Computed properties of Cd2TiO4 (C2/m)

This crystal was built from Cd2SnO4 (C2/m) by replacing Sn by Hf, then replacing Hf by Ti.

Method
Our DFT code relaxed the cell in r2SCAN, with our DFT code's soft PAW datasets, plane waves to 500 eV, Gaussian smearing of 0.02 eV. That geometry also served for the hybrid HSE06 (VASP) and the hybrid HISS+SOC (our DFT code). A copy was also relaxed with PBEsol (our DFT code).

Computing times, on virtual CPUs of a shared AMD EPYC server
Method | k-points | One run
r2SCAN (our DFT code) | 8×5×8 | 41 s on 1 CPU
PBEsol (our DFT code) | 8×5×8 | 31 s on 1 CPU
r2SCAN+rVV10 (our DFT code) | 8×5×8 | 25 s on 1 CPU
MVS (VASP) | 8×5×8 | not given
HSE06 (VASP) | 4×3×4 | not given
HISS+SOC (our DFT code) | 4×3×4 | 2.4 min on 2 CPUs
One run is the wall time to compute the 7-atom cell from scratch, at fixed geometry with those k-points, plus any analysis of its bands, orbitals and charges, which differs between methods.

A machine-learned potential finds that this structure, once disturbed, distorts and gains at least 50 meV per atom. HISS is a doubly range-separated hybrid on PBE, with exact exchange only at middle range.

Structure
The crystal is monoclinic, C2/m (No. 12), with a = 10.679 Å, b = 3.105 Å, c = 5.739 Å, β = 117.8°. Its sites are O 4i (0.1048, 0, 0.373), 4i (0.3767, 0, 0.004); Cd 4i (0.3199, 0, 0.323); Ti 2a (0, 0, 0). Ti has 6 O at 1.90 to 2.04 Å; Cd has 6 O at 2.18 to 2.58 Å.

Stability
At 0 K, r2SCAN finds it unstable, with imaginary vibration at the zone centre (down to 138i cm⁻¹).

Properties
Property | Method and value
Band gap (eV) | r2SCAN gives 2.40, HSE06 gives 3.47, PBEsol gives 1.86, HISS+SOC gives 4.34
Formation energy (eV/atom) | r2SCAN gives −2.073, PBEsol gives −1.882
Volume per atom (Å³) | r2SCAN gives 12.03, PBEsol gives 11.91
Bulk modulus (GPa) | PBEsol gives 126
Harmonic-mean electron mass (m_e) | r2SCAN gives 0.397, PBEsol gives 0.325
Harmonic-mean hole mass (m_e) | PBEsol gives 2.75
Long-wavelength refractive index | r2SCAN gives 2.38, PBEsol gives 2.53

In r2SCAN the gap is nearly direct; the valence edge is mainly O p; the conduction edge is mainly Cd s and Ti d. In VASP, PBEsol gives a harmonic-mean hole mass of 2.42 m_e (while in our DFT code it gives 2.75 m_e).